Relaxed structures: Ti2P

In Ti2P, every Ti atom was replaced by Mn, Zr or Hf. Each began in the structure of Ti2P, and the atoms and the lattice relaxed within its symmetry.

Ti2P (P-62m), relaxed in PBEsol (Quantum ESPRESSO):
{"group": "P-62m", "cell": {"a": 6.556, "c": 3.465}, "sites": [["P", "1a", 0, 0, 0], ["P", "2d", "1/3", "2/3", 0.5], ["Ti", "3f", 0, 0.5916, 0], ["Ti", "3g", 0, 0.2543, 0.5]]}

Ti2P (P-62m), relaxed in RPBE (SIESTA):
{"group": "P-62m", "cell": {"a": 6.69, "c": 3.526}, "sites": [["P", "1a", 0, 0, 0], ["P", "2d", "1/3", "2/3", 0.5], ["Ti", "3f", 0, 0.5928, 0], ["Ti", "3g", 0, 0.2543, 0.5]]}

Mn2P (P-62m), spin-polarized, relaxed in RPBE (SIESTA):
{"group": "P-62m", "cell": {"a": 6.151, "c": 3.305}, "sites": [["Mn", "3f", 0, 0.5993, 0], ["Mn", "3g", 0, 0.2567, 0.5], ["P", "1a", 0, 0, 0], ["P", "2d", "1/3", "2/3", 0.5]]}

Zr2P (P-62m), relaxed in PBEsol (Quantum ESPRESSO):
{"group": "P-62m", "cell": {"a": 7.095, "c": 3.732}, "sites": [["P", "1a", 0, 0, 0], ["P", "2d", "1/3", "2/3", 0.5], ["Zr", "3f", 0, 0.5902, 0], ["Zr", "3g", 0, 0.2546, 0.5]]}

Zr2P (P-62m), relaxed in RPBE (SIESTA):
{"group": "P-62m", "cell": {"a": 7.237, "c": 3.78}, "sites": [["P", "1a", 0, 0, 0], ["P", "2d", "1/3", "2/3", 0.5], ["Zr", "3f", 0, 0.5909, 0], ["Zr", "3g", 0, 0.2547, 0.5]]}

Hf2P (P-62m), relaxed in RPBE (SIESTA):
{"group": "P-62m", "cell": {"a": 7.173, "c": 3.716}, "sites": [["Hf", "3f", 0, 0.5913, 0], ["Hf", "3g", 0, 0.2548, 0.5], ["P", "1a", 0, 0, 0], ["P", "2d", "1/3", "2/3", 0.5]]}

Hf2P (P-62m), held on the lattice of Ti2P, relaxed in PBEsol (Quantum ESPRESSO):
{"group": "P-62m", "cell": {"a": 6.556, "c": 3.465}, "sites": [["Hf", "3f", 0, 0.5903, 0], ["Hf", "3g", 0, 0.2565, 0.5], ["P", "1a", 0, 0, 0], ["P", "2d", "1/3", "2/3", 0.5]]}

Hf2P (P-62m), held on the lattice of Ti2P, relaxed in RPBE (SIESTA):
{"group": "P-62m", "cell": {"a": 6.69, "c": 3.526}, "sites": [["Hf", "3f", 0, 0.5908, 0], ["Hf", "3g", 0, 0.2562, 0.5], ["P", "1a", 0, 0, 0], ["P", "2d", "1/3", "2/3", 0.5]]}
